Relaxed structures: Mn4N

In Mn4N, one Mn atom in 32 (12-fold site) was replaced by Ag or In. All runs used one cell of 40 atoms, in which the atoms and the lattice relaxed.

Mn4N (Pm-3m), spin-polarized, relaxed in HSE06:
{"group": "Pm-3m", "cell": {"a": 4.082}, "sites": [["Mn", "1a", 0, 0, 0], ["Mn", "3c", 0, 0.5, 0.5], ["N", "1b", 0.5, 0.5, 0.5]]}

Mn4N (Pm-3m), spin-polarized, relaxed in HSE03:
{"group": "Pm-3m", "cell": {"a": 4.082}, "sites": [["Mn", "1a", 0, 0, 0], ["Mn", "3c", 0, 0.5, 0.5], ["N", "1b", 0.5, 0.5, 0.5]]}

Ag substituting for Mn (12-fold site) in Mn4N (Pm-3m), 1 in 32, spin-polarized, relaxed in r2SCAN:
{"group": "Pm-3m", "cell": {"a": 7.969}, "sites": [["Ag", "1a", 0, 0, 0], ["Mn", "1b", 0.5, 0.5, 0.5], ["Mn", "3c", 0, 0.5, 0.5], ["Mn", "3d", 0, 0, 0.5], ["Mn", "12i", 0, 0.2506, 0.2506], ["Mn", "12j", 0.2483, 0.2483, 0.5], ["N", "8g", 0.25, 0.25, 0.25]]}

Ag substituting for Mn (12-fold site) in Mn4N (Pm-3m), 1 in 32, spin-polarized, relaxed in PBEsol (doubtful):
{"group": "Pm-3m", "cell": {"a": 7.412}, "sites": [["Ag", "1a", 0, 0, 0], ["Mn", "1b", 0.5, 0.5, 0.5], ["Mn", "3c", 0, 0.5, 0.5], ["Mn", "3d", 0, 0, 0.5], ["Mn", "12i", 0, 0.2682, 0.2682], ["Mn", "12j", 0.25, 0.25, 0.5], ["N", "8g", 0.2482, 0.2482, 0.2482]]}

Ag substituting for Mn (12-fold site) in Mn4N (Pm-3m), 1 in 32, spin-polarized, relaxed in r2SCAN+rVV10:
{"group": "Pm-3m", "cell": {"a": 7.941}, "sites": [["Ag", "1a", 0, 0, 0], ["Mn", "1b", 0.5, 0.5, 0.5], ["Mn", "3c", 0, 0.5, 0.5], ["Mn", "3d", 0, 0, 0.5], ["Mn", "12i", 0, 0.2506, 0.2506], ["Mn", "12j", 0.2482, 0.2482, 0.5], ["N", "8g", 0.25, 0.25, 0.25]]}

Ag substituting for Mn (12-fold site) in Mn4N (Pm-3m), 1 in 32, spin-polarized, relaxed in HSE06:
{"group": "Pm-3m", "cell": {"a": 8.161}, "sites": [["Ag", "1a", 0, 0, 0], ["Mn", "1b", 0.5, 0.5, 0.5], ["Mn", "3c", 0, 0.5, 0.5], ["Mn", "3d", 0, 0, 0.5], ["Mn", "12i", 0, 0.249, 0.249], ["Mn", "12j", 0.2482, 0.2482, 0.5], ["N", "8g", 0.2504, 0.2504, 0.2504]]}

Ag substituting for Mn (12-fold site) in Mn4N (Pm-3m), 1 in 32, spin-polarized, relaxed in HSE03:
{"group": "Pm-3m", "cell": {"a": 8.164}, "sites": [["Ag", "1a", 0, 0, 0], ["Mn", "1b", 0.5, 0.5, 0.5], ["Mn", "3c", 0, 0.5, 0.5], ["Mn", "3d", 0, 0, 0.5], ["Mn", "12i", 0, 0.2489, 0.2489], ["Mn", "12j", 0.2482, 0.2482, 0.5], ["N", "8g", 0.2503, 0.2503, 0.2503]]}

In substituting for Mn (12-fold site) in Mn4N (Pm-3m), 1 in 32, spin-polarized, relaxed in r2SCAN:
{"group": "Pm-3m", "cell": {"a": 7.966}, "sites": [["In", "1a", 0, 0, 0], ["Mn", "1b", 0.5, 0.5, 0.5], ["Mn", "3c", 0, 0.5, 0.5], ["Mn", "3d", 0, 0, 0.5], ["Mn", "12i", 0, 0.2525, 0.2525], ["Mn", "12j", 0.2484, 0.2484, 0.5], ["N", "8g", 0.2502, 0.2502, 0.2502]]}

In substituting for Mn (12-fold site) in Mn4N (Pm-3m), 1 in 32, spin-polarized, relaxed in PBEsol (doubtful):
{"group": "Pm-3m", "cell": {"a": 7.399}, "sites": [["In", "1a", 0, 0, 0], ["Mn", "1b", 0.5, 0.5, 0.5], ["Mn", "3c", 0, 0.5, 0.5], ["Mn", "3d", 0, 0, 0.5], ["Mn", "12i", 0, 0.2612, 0.2612], ["Mn", "12j", 0.2471, 0.2471, 0.5], ["N", "8g", 0.2499, 0.2499, 0.2499]]}

In substituting for Mn (12-fold site) in Mn4N (Pm-3m), 1 in 32, spin-polarized, relaxed in r2SCAN+rVV10:
{"group": "Pm-3m", "cell": {"a": 7.935}, "sites": [["In", "1a", 0, 0, 0], ["Mn", "1b", 0.5, 0.5, 0.5], ["Mn", "3c", 0, 0.5, 0.5], ["Mn", "3d", 0, 0, 0.5], ["Mn", "12i", 0, 0.2525, 0.2525], ["Mn", "12j", 0.2485, 0.2485, 0.5], ["N", "8g", 0.2502, 0.2502, 0.2502]]}

In substituting for Mn (12-fold site) in Mn4N (Pm-3m), 1 in 32, spin-polarized, relaxed in HSE06:
{"group": "Pm-3m", "cell": {"a": 8.167}, "sites": [["In", "1a", 0, 0, 0], ["Mn", "1b", 0.5, 0.5, 0.5], ["Mn", "3c", 0, 0.5, 0.5], ["Mn", "3d", 0, 0, 0.5], ["Mn", "12i", 0, 0.2525, 0.2525], ["Mn", "12j", 0.2489, 0.2489, 0.5], ["N", "8g", 0.2512, 0.2512, 0.2512]]}

In substituting for Mn (12-fold site) in Mn4N (Pm-3m), 1 in 32, spin-polarized, relaxed in HSE03:
{"group": "Pm-3m", "cell": {"a": 8.17}, "sites": [["In", "1a", 0, 0, 0], ["Mn", "1b", 0.5, 0.5, 0.5], ["Mn", "3c", 0, 0.5, 0.5], ["Mn", "3d", 0, 0, 0.5], ["Mn", "12i", 0, 0.252, 0.252], ["Mn", "12j", 0.2486, 0.2486, 0.5], ["N", "8g", 0.2507, 0.2507, 0.2507]]}
